Computed properties of Cd3Hg2S3Se2 (R3m)

The starting structure is that of CdS (F-43m), with 2/5 of the S replaced by Se and 2/5 of the Cd replaced by Hg in one ordered arrangement.

Structure relaxed by PBE in a DFT program. Also run on that structure: the hybrid HSE06+D3(BJ). Relaxed separately: the machine-learned potential PET-MAD-S 1.6+D3(BJ).

Computing times, on virtual CPUs of a shared Intel Xeon (Granite Rapids) server
Method | k-points | One run
PBE | 6×6×6 | 2.9 min on 1 CPU
r2SCAN | 6×6×6 | 92 s on 1 CPU
HSE06+D3(BJ) | 4×4×4 | 3.8 min on 4 CPUs
PET-MAD-S 1.6+D3(BJ) | n/a | under 1 s on 1 CPU
One run is the wall time to compute the 10-atom cell from scratch, at fixed geometry with those k-points, plus any analysis of its bands, orbitals and charges, which differs between methods.

Spin-orbit coupling is left out of the properties listed below, though the crystal holds Hg. The formation energy's elemental references include the S8 molecule.

The crystal is trigonal (R3m). Its primitive cell in POSCAR format:
Cd3Hg2S3Se2
1.0
-2.1424 3.7108 0
-2.1424 -3.7108 0
2.1424 -1.2369 17.4979
S Se Cd Hg
3 2 3 2
Direct
0.8958 0.9479 0.8437
0.1012 0.5506 0.6518
0.5011 0.7506 0.2517
0.3022 0.1511 0.4533
0.6999 0.3499 0.0498
0.1993 0.5996 0.7989
0.4044 0.2022 0.6066
0.5989 0.7994 0.3983
0.9944 0.9972 0.9916
0.8029 0.4014 0.2043

Property | Method and value
Band gap (eV) | PBE gives 0.00, HSE06+D3(BJ) gives 0.62
Formation energy (eV/atom) | PBE gives −0.453, PET-MAD-S 1.6+D3(BJ) gives −0.583
Volume per atom (Å³) | PBE gives 27.82, PET-MAD-S 1.6+D3(BJ) gives 26.61
Bulk modulus (GPa) | PBE gives 48, PET-MAD-S 1.6+D3(BJ) gives 56
Shear modulus (GPa) | PBE gives 16, PET-MAD-S 1.6+D3(BJ) gives 13

It has no band gap in PBE.

At 0 K, PBE finds no imaginary vibration at the zone centre.